Relaxed structures: GaP

In strained GaP, one Ga atom in 16 was replaced by Si, Zn or Ge. All runs used one cell of 32 atoms, in which the atoms and the lattice normal to the strained plane relaxed.

GaP (I-4m2), under +1.2% of biaxial strain in the (001) plane, relaxed in PBE (VASP):
{"group": "I-4m2", "cell": {"a": 3.938, "c": 5.451}, "sites": [["Ga", "2a", 0, 0, 0], ["P", "2d", 0, 0.5, 0.75]]}

Si substituting for Ga in GaP (I-4m2), under +1.2% of biaxial strain in the (001) plane, 1 in 16, relaxed in PBE (VASP):
{"group": "I-42m", "cell": {"a": 11.139, "c": 10.861}, "sites": [["Ga", "2b", 0, 0, 0.5], ["Ga", "4c", 0, 0.5, 0], ["Ga", "8i", 0.2497, 0.2497, 0.9977], ["Ga", "16j", 0.0026, 0.2493, 0.7507], ["P", "8i", 0.1208, 0.1208, 0.1206], ["P", "8i", 0.1258, 0.1258, 0.6242], ["P", "16j", 0.1242, 0.3738, 0.3739], ["Si", "2a", 0, 0, 0]]}

Zn substituting for Ga in GaP (I-4m2), under +1.2% of biaxial strain in the (001) plane, 1 in 16, relaxed in PBE (VASP):
{"group": "I-42m", "cell": {"a": 11.139, "c": 10.879}, "sites": [["Ga", "2b", 0, 0, 0.5], ["Ga", "4c", 0, 0.5, 0], ["Ga", "8i", 0.2495, 0.2495, 0.002], ["Ga", "16j", 0.0018, 0.2493, 0.2492], ["P", "8i", 0.1245, 0.1245, 0.6257], ["P", "8i", 0.1246, 0.1246, 0.1241], ["P", "16j", 0.1247, 0.3745, 0.8754], ["Zn", "2a", 0, 0, 0]]}

Ge substituting for Ga in GaP (I-4m2), under +1.2% of biaxial strain in the (001) plane, 1 in 16, relaxed in PBE (VASP):
{"group": "I-42m", "cell": {"a": 11.139, "c": 10.957}, "sites": [["Ga", "2b", 0, 0, 0.5], ["Ga", "4c", 0, 0.5, 0], ["Ga", "8i", 0.2491, 0.2491, 0.4991], ["Ga", "16j", 0.0009, 0.2507, 0.7494], ["Ge", "2a", 0, 0, 0], ["P", "8i", 0.1247, 0.1247, 0.6249], ["P", "8i", 0.1274, 0.1274, 0.127], ["P", "16j", 0.1248, 0.3751, 0.3751]]}
